Crystal record: CsRbBr4 (C2/m)

CsRbBr4 was built from CsBr2 (C2/m) by replacing 50% of the Cs by Rb in an ordered pattern.

HSE06: hybrid DFT (our DFT code), gave the structure
r2SCAN: meta-GGA DFT (our DFT code), relaxed for itself
r2SCAN+SOC: meta-GGA DFT (our DFT code), relaxed for itself

Computing times, on virtual CPUs of a shared AMD EPYC server
Method | k-points | One run
HSE06 (our DFT code) | 3×2×3 | 54 s on 2 CPUs
r2SCAN (our DFT code) | 4×3×4 | 91 s on 1 CPU
r2SCAN+SOC (our DFT code) | 4×3×4 | 70 s on 2 CPUs
Hartree-Fock (VASP) | 2×2×2 | not given
One run is the wall time to compute the 12-atom cell from scratch, at fixed geometry with those k-points, plus any analysis of its bands, orbitals and charges, which differs between methods. Semilocal runs correct the energies, forces and stresses of HSE06 (our DFT code) for a coarse k-mesh, and a single run's time leaves them out.

The formation energy's elemental references include the Br2 molecule. The HSE06 k-mesh is coarse, which can put its gap about 0.05 eV off. A review of the runs doubts the band gap, volume per atom and formation energy from PBEsol (SIESTA), as this method may have relaxed the cell to another structure than the given one.

Property | HSE06 | r2SCAN | r2SCAN+SOC
Band gap (eV) | 3.09 | 2.20 | 2.14
Formation energy (eV/atom) | −1.347 | −1.492 | −1.491
Volume per atom (Å³) | 45.68 | 44.23 | 44.24

In HSE06 the gap is nearly direct in this ordered cell. Hartree-Fock typically makes a semiconductor's gap 5.9 eV too wide. Hartree-Fock in the program VASP disagrees on the band gap, giving 9.06 eV. Local-orbital PBEsol in the program SIESTA disagrees on the band gap, giving 0.92 eV. Hartree-Fock in our DFT code has no result, as its relaxation didn't settle in 14 steps.

At 0 K, HSE06 finds no imaginary vibration at the zone centre.

data_CsRbBr4
_symmetry_space_group_name_H-M 'C2/m'
_symmetry_Int_Tables_number 12
_cell_length_a 19.762
_cell_length_b 6.699
_cell_length_c 9.19
_cell_angle_alpha 90
_cell_angle_beta 115.7
_cell_angle_gamma 90
loop_
_atom_site_label
_atom_site_fract_x
_atom_site_fract_y
_atom_site_fract_z
Br1 0.0848 0 0.257
Br2 0.407 0 0.2185
Br3 0.1987 0 0.6124
Br4 0.7073 0 0.1079
Rb1 0.8923 0 0.0909
Cs1 0.3874 0 0.5931

Cs has 8 Br at 3.57 to 3.94 Å; Rb has 8 Br at 3.42 to 3.91 Å.